Relaxed structures: Li2ZrN2

A uniaxial stress strained Li2ZrN2 along [11-20]. Positive strain is tensile. Indices refer to the conventional cell of the ordered crystal (P-3m1). The atoms and the rest of the lattice relaxed, so that the only stress is the imposed one.

Li2ZrN2 (P-3m1), -1.5% uniaxial strain along [11-20], relaxed in PBEsol (VASP):
{"group": "C2/m", "cell": {"a": 5.661, "b": 3.211, "c": 5.443, "beta": 90.16}, "sites": [["Li", "4i", 0.1659, 0.5, 0.6175], ["N", "4i", 0.1675, 0.5, 0.2229], ["Zr", "2a", 0, 0, 0]]}

Li2ZrN2 (P-3m1), +1.5% uniaxial strain along [11-20], relaxed in PBEsol (VASP):
{"group": "C2/m", "cell": {"a": 5.634, "b": 3.309, "c": 5.404, "beta": 90.18}, "sites": [["Li", "4i", 0.1674, 0.5, 0.3831], ["N", "4i", 0.1659, 0.5, 0.778], ["Zr", "2a", 0, 0, 0]]}

Li2ZrN2 (P-3m1), +3% uniaxial strain along [11-20], relaxed in PBEsol (VASP):
{"group": "C2/m", "cell": {"a": 5.621, "b": 3.358, "c": 5.386, "beta": 90.37}, "sites": [["Li", "4i", 0.168, 0.5, 0.3835], ["N", "4i", 0.1651, 0.5, 0.7785], ["Zr", "2a", 0, 0, 0]]}

Li2ZrN2 (P-3m1), +3% uniaxial strain along [11-20], other dimensions held, relaxed in PBEsol (VASP):
{"group": "C2/m", "cell": {"a": 5.647, "b": 3.358, "c": 5.423, "beta": 90.0}, "sites": [["Li", "4i", 0.1672, 0.5, 0.3823], ["N", "4i", 0.1662, 0.5, 0.7796], ["Zr", "2a", 0, 0, 0]]}
